Relaxed structures: MgRh2Al

In MgRh2Al, one Mg atom in 8 was replaced by Cd or In. All runs used one cell of 32 atoms, in which the atoms and the lattice relaxed.

MgRh2Al (P4/mmm), relaxed in PBEsol:
{"group": "P4/mmm", "cell": {"a": 3.006, "c": 6.119}, "sites": [["Al", "1b", 0, 0, 0.5], ["Mg", "1a", 0, 0, 0], ["Rh", "2h", 0.5, 0.5, 0.2662]]}

MgRh2Al (P4/mmm), relaxed in r2SCAN+SOC:
{"group": "P4/mmm", "cell": {"a": 3.014, "c": 6.126}, "sites": [["Al", "1b", 0, 0, 0.5], ["Mg", "1a", 0, 0, 0], ["Rh", "2h", 0.5, 0.5, 0.2658]]}

MgRh2Al (P4/mmm), relaxed in HSE06:
{"group": "P4/mmm", "cell": {"a": 3.006, "c": 6.111}, "sites": [["Al", "1b", 0, 0, 0.5], ["Mg", "1a", 0, 0, 0], ["Rh", "2h", 0.5, 0.5, 0.2666]]}

Cd substituting for Mg in MgRh2Al (P4/mmm), 1 in 8, relaxed in r2SCAN:
{"group": "I4/mmm", "cell": {"a": 8.529, "c": 12.34}, "sites": [["Al", "4d", 0, 0.5, 0.25], ["Al", "4e", 0, 0, 0.2525], ["Al", "8f", 0.25, 0.25, 0.25], ["Cd", "2a", 0, 0, 0], ["Mg", "2b", 0, 0, 0.5], ["Mg", "4c", 0, 0.5, 0], ["Mg", "8h", 0.2498, 0.2498, 0], ["Rh", "16n", 0, 0.2503, 0.3675], ["Rh", "16n", 0, 0.2512, 0.1352]]}

Cd substituting for Mg in MgRh2Al (P4/mmm), 1 in 8, relaxed in PBEsol:
{"group": "I4/mmm", "cell": {"a": 8.505, "c": 12.323}, "sites": [["Al", "4d", 0, 0.5, 0.25], ["Al", "4e", 0, 0, 0.2524], ["Al", "8f", 0.25, 0.25, 0.25], ["Cd", "2a", 0, 0, 0], ["Mg", "2b", 0, 0, 0.5], ["Mg", "4c", 0, 0.5, 0], ["Mg", "8h", 0.2496, 0.2496, 0], ["Rh", "16n", 0, 0.2504, 0.3673], ["Rh", "16n", 0, 0.2509, 0.1352]]}

Cd substituting for Mg in MgRh2Al (P4/mmm), 1 in 8, relaxed in r2SCAN+SOC:
{"group": "I4/mmm", "cell": {"a": 8.529, "c": 12.341}, "sites": [["Al", "4d", 0, 0.5, 0.25], ["Al", "4e", 0, 0, 0.2525], ["Al", "8f", 0.25, 0.25, 0.25], ["Cd", "2a", 0, 0, 0], ["Mg", "2b", 0, 0, 0.5], ["Mg", "4c", 0, 0.5, 0], ["Mg", "8h", 0.2498, 0.2498, 0], ["Rh", "16n", 0, 0.2503, 0.3675], ["Rh", "16n", 0, 0.2512, 0.1352]]}

Cd substituting for Mg in MgRh2Al (P4/mmm), 1 in 8, relaxed in HSE06:
{"group": "I4/mmm", "cell": {"a": 8.509, "c": 12.315}, "sites": [["Al", "4d", 0, 0.5, 0.25], ["Al", "4e", 0, 0, 0.2523], ["Al", "8f", 0.25, 0.25, 0.25], ["Cd", "2a", 0, 0, 0], ["Mg", "2b", 0, 0, 0.5], ["Mg", "4c", 0, 0.5, 0], ["Mg", "8h", 0.2497, 0.2497, 0], ["Rh", "16n", 0, 0.2502, 0.3671], ["Rh", "16n", 0, 0.2515, 0.1358]]}

In substituting for Mg in MgRh2Al (P4/mmm), 1 in 8, relaxed in r2SCAN:
{"group": "I4/mmm", "cell": {"a": 8.539, "c": 12.312}, "sites": [["Al", "4d", 0, 0.5, 0.25], ["Al", "4e", 0, 0, 0.2533], ["Al", "8f", 0.25, 0.25, 0.25], ["In", "2a", 0, 0, 0], ["Mg", "2b", 0, 0, 0.5], ["Mg", "4c", 0, 0.5, 0], ["Mg", "8h", 0.2483, 0.2483, 0.5], ["Rh", "16n", 0, 0.2504, 0.1339], ["Rh", "16n", 0, 0.2507, 0.3669]]}

In substituting for Mg in MgRh2Al (P4/mmm), 1 in 8, relaxed in PBEsol:
{"group": "I4/mmm", "cell": {"a": 8.516, "c": 12.296}, "sites": [["Al", "4d", 0, 0.5, 0.25], ["Al", "4e", 0, 0, 0.2532], ["Al", "8f", 0.25, 0.25, 0.25], ["In", "2a", 0, 0, 0], ["Mg", "2b", 0, 0, 0.5], ["Mg", "4c", 0, 0.5, 0], ["Mg", "8h", 0.2483, 0.2483, 0.5], ["Rh", "16n", 0, 0.2502, 0.1339], ["Rh", "16n", 0, 0.2507, 0.3666]]}

In substituting for Mg in MgRh2Al (P4/mmm), 1 in 8, relaxed in r2SCAN+SOC:
{"group": "I4/mmm", "cell": {"a": 8.539, "c": 12.312}, "sites": [["Al", "4d", 0, 0.5, 0.25], ["Al", "4e", 0, 0, 0.2533], ["Al", "8f", 0.25, 0.25, 0.25], ["In", "2a", 0, 0, 0], ["Mg", "2b", 0, 0, 0.5], ["Mg", "4c", 0, 0.5, 0], ["Mg", "8h", 0.2483, 0.2483, 0.5], ["Rh", "16n", 0, 0.2504, 0.1339], ["Rh", "16n", 0, 0.2507, 0.3669]]}

In substituting for Mg in MgRh2Al (P4/mmm), 1 in 8, relaxed in HSE06:
{"group": "I4/mmm", "cell": {"a": 8.517, "c": 12.285}, "sites": [["Al", "4d", 0, 0.5, 0.25], ["Al", "4e", 0, 0, 0.2533], ["Al", "8f", 0.25, 0.25, 0.25], ["In", "2a", 0, 0, 0], ["Mg", "2b", 0, 0, 0.5], ["Mg", "4c", 0, 0.5, 0], ["Mg", "8h", 0.2482, 0.2482, 0.5], ["Rh", "16n", 0, 0.2504, 0.1342], ["Rh", "16n", 0, 0.2506, 0.3665]]}
